Crystal record: Ti2TaGe (P4/mmm)

The starting structure is a calculated one from the Alexandria database (agm001809065).

Method
r2SCAN: meta-GGA DFT (our DFT code), gave the structure
HSE06: hybrid DFT (our DFT code), at the r2SCAN geometry
PBEsol: plane-wave DFT (our DFT code), relaxed for itself
HSE12+SOC: hybrid DFT (our DFT code), at the r2SCAN geometry

Computing times, on virtual CPUs of a shared AMD EPYC server
Method | k-points | One run
r2SCAN (our DFT code) | 10×10×6 | 26 s on 1 CPU
r2SCAN (VASP) | 10×10×6 | not given
PBEsol (our DFT code) | 10×10×6 | 19 s on 1 CPU
MGGAC (VASP) | 10×10×6 | not given
r2SCAN+SOC (our DFT code) | 10×10×6 | 37 s on 1 CPU
HSE06 (our DFT code) | 10×10×6 | 30 s on 4 CPUs
HSE12+SOC (our DFT code) | 10×10×6 | 74 s on 12 CPUs
PBEsol+DMFT (w2dynamics) | 10×10×6 | not given
One run is the wall time to compute the 4-atom cell from scratch, at fixed geometry with those k-points, plus any analysis of its bands, orbitals and charges, which differs between methods. DMFT's k-points and times are for primitive cells, which can have fewer atoms, and one run covers its bands and all the iterations of its loop.

The Fermi velocity is from interpolated bands, which at times puts it 10 to 20% too low. HSE06 tends to make a metal's bands too wide and its moments too large, so a GGA is often nearer to measurement. HSE12+SOC tends to make a metal's bands too wide and its moments too large, so a GGA is often nearer to measurement. HSE12 is a refit of the screened hybrid HSE06, with more exact exchange. The density of states is a broadened average over interpolated bands, and can be 20% or more from the value at the Fermi level itself.

Structure
The crystal is tetragonal (P4/mmm). Its primitive cell in fractional coordinates:
a, b, c = 3.336, 3.336, 5.873 Å; α, β, γ = 90°, 90°, 90°
Ti 0 0 0.2608
Ti 0 0 0.7392
Ge 0.5 0.5 0.5
Ta 0.5 0.5 0

Properties
Property | Method and value
Formation energy (eV/atom) | r2SCAN gives −0.395, PBEsol gives −0.424
Volume per atom (Å³) | r2SCAN gives 16.34, PBEsol gives 15.92
Bulk modulus (GPa) | PBEsol gives 153
Density of states at E_F (states/eV per atom) | r2SCAN gives 0.75, HSE06 gives 0.53, PBEsol gives 0.79, HSE12+SOC gives 0.48
Shear modulus (GPa) | PBEsol gives 57
Highest phonon at Γ (cm⁻¹) | PBEsol gives 257
Mean Fermi velocity (10⁵ m/s) | r2SCAN gives 3.0, HSE06 gives 3.9, PBEsol gives 3.0, HSE12+SOC gives 4.2

It has no band gap in r2SCAN, and the states at the Fermi level are mainly Ti d and Ta d. It has none in HSE06 or HSE12+SOC either. Dynamical mean-field theory (PBEsol+DMFT in w2dynamics; U = 3.7 eV and J = 0.57 eV on Ti d) describes the paramagnet at 600 K. Such results depend on U and J. The paramagnet is a Fermi liquid. It has a mass enhancement of 1.1 and no large unscreened d moment.

Stability
At 0 K, PBEsol finds no imaginary vibration at the zone centre.